Relaxed structures: VO2

One point defect at a time was put into VO2: O vacancy; O interstitial. The perfect cell has 24 atoms. Its lattice was held, and the atoms relaxed.

A neutral O interstitial in VO2 (P42/mnm), 24-atom cell, spin-polarized, relaxed in PBEsol (Quantum ESPRESSO):
{"group": "Imm2", "cell": {"a": 6.418, "b": 11.218, "c": 6.418}, "sites": [["O", "2a", 0, 0, 0.2869], ["O", "2a", 0, 0, 0.6877], ["O", "2b", 0, 0.5, 0.2973], ["O", "4c", 0.1104, 0.5, 0.6877], ["O", "4d", 0, 0.2511, 0.2932], ["O", "4d", 0, 0.2564, 0.6955], ["O", "8e", 0.1942, 0.1301, 0.9748], ["O", "8e", 0.203, 0.3742, 0.003], ["V", "2a", 0, 0, 0.9825], ["V", "2b", 0, 0.5, 0.019], ["V", "4d", 0, 0.1251, 0.4892], ["V", "4d", 0, 0.2511, 0.989], ["V", "4d", 0, 0.3709, 0.495]]}
